Relaxed structures: V4Cr3Ga

One point defect at a time was put into V4Cr3Ga: Cr vacancy (site 1 of 3); Cr-on-Ga antisite. The perfect cell has 32 atoms. Its lattice was held, and the atoms relaxed.

V4Cr3Ga (P4/mmm), relaxed in r2SCAN:
{"group": "P4/mmm", "cell": {"a": 4.145, "c": 5.859}, "sites": [["Cr", "1a", 0, 0, 0], ["Cr", "1b", 0, 0, 0.5], ["Cr", "1c", 0.5, 0.5, 0], ["Ga", "1d", 0.5, 0.5, 0.5], ["V", "4i", 0, 0.5, 0.2381]]}

V4Cr3Ga (P4/mmm), relaxed in PBEsol:
{"group": "P4/mmm", "cell": {"a": 4.117, "c": 5.825}, "sites": [["Cr", "1a", 0, 0, 0], ["Cr", "1b", 0, 0, 0.5], ["Cr", "1c", 0.5, 0.5, 0], ["Ga", "1d", 0.5, 0.5, 0.5], ["V", "4i", 0, 0.5, 0.2379]]}

V4Cr3Ga (P4/mmm), relaxed in r2SCAN+rVV10:
{"group": "P4/mmm", "cell": {"a": 4.135, "c": 5.842}, "sites": [["Cr", "1a", 0, 0, 0], ["Cr", "1b", 0, 0, 0.5], ["Cr", "1c", 0.5, 0.5, 0], ["Ga", "1d", 0.5, 0.5, 0.5], ["V", "4i", 0, 0.5, 0.2383]]}

A neutral Cr vacancy (site 1 of 3) in V4Cr3Ga (P4/mmm), 32-atom cell, relaxed in r2SCAN:
{"group": "I4/mmm", "cell": {"a": 8.29, "c": 11.718}, "sites": [["Cr", "2b", 0, 0, 0.5], ["Cr", "4c", 0, 0.5, 0], ["Cr", "4d", 0, 0.5, 0.25], ["Cr", "4e", 0, 0, 0.2509], ["Cr", "8h", 0.2496, 0.2496, 0], ["Ga", "8f", 0.25, 0.25, 0.25], ["V", "16n", 0, 0.2467, 0.1158], ["V", "16n", 0, 0.251, 0.3806]]}

A neutral Cr vacancy (site 1 of 3) in V4Cr3Ga (P4/mmm), 32-atom cell, relaxed in PBEsol:
{"group": "I4/mmm", "cell": {"a": 8.235, "c": 11.65}, "sites": [["Cr", "2b", 0, 0, 0.5], ["Cr", "4c", 0, 0.5, 0], ["Cr", "4d", 0, 0.5, 0.25], ["Cr", "4e", 0, 0, 0.2511], ["Cr", "8h", 0.2499, 0.2499, 0], ["Ga", "8f", 0.25, 0.25, 0.25], ["V", "16n", 0, 0.2457, 0.1158], ["V", "16n", 0, 0.2514, 0.3808]]}

A neutral Cr vacancy (site 1 of 3) in V4Cr3Ga (P4/mmm), 32-atom cell, relaxed in r2SCAN+rVV10:
{"group": "I4/mmm", "cell": {"a": 8.27, "c": 11.685}, "sites": [["Cr", "2b", 0, 0, 0.5], ["Cr", "4c", 0, 0.5, 0], ["Cr", "4d", 0, 0.5, 0.25], ["Cr", "4e", 0, 0, 0.2509], ["Cr", "8h", 0.2496, 0.2496, 0], ["Ga", "8f", 0.25, 0.25, 0.25], ["V", "16n", 0, 0.2464, 0.1159], ["V", "16n", 0, 0.2511, 0.3805]]}

A neutral Cr-on-Ga antisite in V4Cr3Ga (P4/mmm), 32-atom cell, relaxed in r2SCAN:
{"group": "I4/mmm", "cell": {"a": 8.29, "c": 11.718}, "sites": [["Cr", "2a", 0, 0, 0], ["Cr", "4d", 0, 0.5, 0.25], ["Cr", "4e", 0, 0, 0.253], ["Cr", "8f", 0.25, 0.25, 0.25], ["Cr", "8h", 0.2472, 0.2472, 0.5], ["Ga", "2b", 0, 0, 0.5], ["Ga", "4c", 0, 0.5, 0], ["V", "16n", 0, 0.2448, 0.1262], ["V", "16n", 0, 0.2511, 0.3679]]}

A neutral Cr-on-Ga antisite in V4Cr3Ga (P4/mmm), 32-atom cell, relaxed in PBEsol:
{"group": "I4/mmm", "cell": {"a": 8.235, "c": 11.65}, "sites": [["Cr", "2b", 0, 0, 0.5], ["Cr", "4d", 0, 0.5, 0.25], ["Cr", "4e", 0, 0, 0.2475], ["Cr", "8f", 0.25, 0.25, 0.25], ["Cr", "8h", 0.2473, 0.2473, 0], ["Ga", "2a", 0, 0, 0], ["Ga", "4c", 0, 0.5, 0], ["V", "16n", 0, 0.2449, 0.3738], ["V", "16n", 0, 0.2511, 0.1322]]}

A neutral Cr-on-Ga antisite in V4Cr3Ga (P4/mmm), 32-atom cell, relaxed in r2SCAN+rVV10:
{"group": "I4/mmm", "cell": {"a": 8.27, "c": 11.685}, "sites": [["Cr", "2a", 0, 0, 0], ["Cr", "4d", 0, 0.5, 0.25], ["Cr", "4e", 0, 0, 0.2531], ["Cr", "8f", 0.25, 0.25, 0.25], ["Cr", "8h", 0.2472, 0.2472, 0.5], ["Ga", "2b", 0, 0, 0.5], ["Ga", "4c", 0, 0.5, 0], ["V", "16n", 0, 0.2449, 0.1262], ["V", "16n", 0, 0.2511, 0.368]]}
